Computed properties of CaZnCu (P4/nmm)

This crystal was modelled from CaMgCu (P4/nmm) by replacing Mg by Zn.

The geometry is from r2SCAN (our DFT code, 500 eV cutoff) under symmetry constraints. Values from PBEsol (our DFT code) follow a separate relaxation.

Computing times, on virtual CPUs of a shared AMD EPYC server
Method | k-points | One run
r2SCAN (our DFT code) | 8×8×5 | 37 s on 1 CPU
PBEsol (our DFT code) | 8×8×5 | 18 s on 1 CPU
r2SCAN+rVV10 (VASP) | 8×8×5 | not given
TM (VASP) | 8×8×5 | not given
HSE06 (our DFT code) | 7×7×4 | 71 s on 2 CPUs
One run is the wall time to compute the 6-atom cell from scratch, at fixed geometry with those k-points, plus any analysis of its bands, orbitals and charges, which differs between methods.

The plasma energy is the unscreened one, from the bands' slopes on the Fermi surface, which was sampled on a fine grid of its own, and not on the k-mesh. It is not the plasmon's energy, which is shifted by transitions between bands. Among metals that have been measured, Drude fits to optical data mostly come within 10% of such values for simple and noble metals. They are up to about 40% lower for transition metals and their compounds, and lower still for strongly correlated ones. The mean over directions is a root mean square, and can be far from the value in any one direction: here the values in the basal plane and along c differ by a factor of up to 1.8. The resistivity is only the part that phonons cause in a perfect, ordered crystal, by the Boltzmann equation with harmonic phonons and no thermal expansion. In tests, half of 74 compounds measured 1.1 to 2 times r2SCAN's value, or 1.2 to 2.1 times PBEsol's, in part from their defects. A quarter measured more, carbides often several times as much, and a few about a third less than was computed. The mean over directions is the inverse of the mean conductivity, and is near a polycrystal's value.

The crystal is tetragonal (P4/nmm). Its primitive cell in extended XYZ format, in Å:
6
Lattice="4.2007 0 0 0 4.2007 0 0 0 6.9217" pbc="T T T"
Zn 0 0 0
Zn 2.1 2.1 0
Ca 2.1 0 2.308
Ca 0 2.1 4.614
Cu 2.1 0 5.559
Cu 0 2.1 1.363

At 0 K, r2SCAN finds no imaginary vibration in a supercell of 108 atoms.

Property | Method and value
Formation energy (eV/atom) | r2SCAN gives −0.174, PBEsol gives −0.159
Volume per atom (Å³) | r2SCAN gives 20.36, PBEsol gives 19.78
Resistivity from phonons at 300 K (mean over directions), in μΩ cm | r2SCAN gives 15.1, PBEsol gives 13.2
Drude plasma energy (mean over directions), in eV | r2SCAN gives 5.65, PBEsol gives 5.57

It has no band gap in r2SCAN. It has none in HSE06 either.